Crystal record: Au2NiGa (P4/mmm)

Au2NiGa was derived from Ir2NiGa (P4/mmm) by replacing Ir by Au.

Method
PBEsol: plane-wave DFT (our DFT code), gave the structure
HSE06: hybrid DFT (our DFT code), relaxed for itself
PET-OMat-S: machine-learned potential, relaxed for itself

Computing times, on virtual CPUs of a shared AMD EPYC server
Method | k-points | One run
PBEsol (our DFT code) | 10×10×13 | 25 s on 1 CPU
r2SCAN (our DFT code) | 10×10×13 | 21 s on 1 CPU
OFR2 (VASP) | 10×10×13 | not given
N12-SX (VASP) | 8×8×10 | not given
HSE06 (our DFT code) | 8×8×11 | 43 s on 4 CPUs
RPA@r2SCAN (VASP) | n/a | not given
PET-OMat-S | n/a | under 1 s on 1 CPU
PBEsol+DMFT (w2dynamics) | 16×14×14 | not given
One run is the wall time to compute the 4-atom cell from scratch, at fixed geometry with those k-points, plus any analysis of its bands, orbitals and charges, which differs between methods. N12-SX (VASP) takes its exact exchange from every second k-point along each axis. The RPA's time for a cell covers about twenty starts of its program, on the primitive cell and several k-meshes, which count as one run. DMFT's k-points and times are for primitive cells, which can have fewer atoms, and one run covers its bands and all the iterations of its loop.

The cell's proportions changed by 27% as it relaxed. A machine-learned potential finds that this structure, once disturbed, distorts and gains at least 31 meV per atom. The properties listed below are for a state with no moment on Ni. HSE06 tends to make a metal's bands too wide and its moments too large, so a GGA is often nearer to measurement. The density of states is a broadened average over interpolated bands, and can be 20% or more from the value at the Fermi level itself.

Properties
Property | Method and value
Formation energy (eV/atom) | PBEsol gives −0.129, HSE06 gives −0.105, PET-OMat-S gives −0.113
Volume per atom (Å³) | PBEsol gives 14.71, HSE06 gives 15.03, PET-OMat-S gives 15.43
Bulk modulus (GPa) | PBEsol gives 169, HSE06 gives 152, PET-OMat-S gives 137
Density of states at E_F (states/eV per atom) | PBEsol gives 0.48, HSE06 gives 0.37
Shear modulus (GPa) | PBEsol gives 35, HSE06 gives 34, PET-OMat-S gives 30
Debye temperature from elasticity (K) | PBEsol gives 213, HSE06 gives 208, PET-OMat-S gives 197

It has no band gap in PBEsol. It has none in N12-SX or HSE06 either. Dynamical mean-field theory (PBEsol+DMFT in w2dynamics; U = 8.5 eV and J = 0.93 eV on Ni d) describes the paramagnet at 600 K. Such results depend on U and J. The paramagnet is a Fermi liquid. It has a mass enhancement of 1.4 and no large unscreened d moment.

Stability
At 0 K, PBEsol finds no imaginary vibration at the zone centre, though PET-OMat-S finds it unstable, with imaginary vibration in a supercell of 32 atoms (down to 56i cm⁻¹). The RPA's numerical error is about 5 meV per atom in a crystal with a clear gap and 15 in one without, or at times three times that, so it doesn't resolve smaller differences. Its formation energies count from magnetic elements whose own energies can be 0.1 to 0.2 eV per atom off. In RPA@r2SCAN (VASP), at the PBEsol geometry and so with some strain energy, this crystal's formation energy from the elements is −0.094 eV/atom.

Structure
The crystal is tetragonal (P4/mmm). Its primitive cell in extended XYZ format, in Å:
4
Lattice="4.0281 0 0 0 4.0281 0 0 0 3.6273" pbc="T T T"
Ni 0 0 0
Ga 2.014 2.014 0
Au 0 2.014 1.814
Au 2.014 0 1.814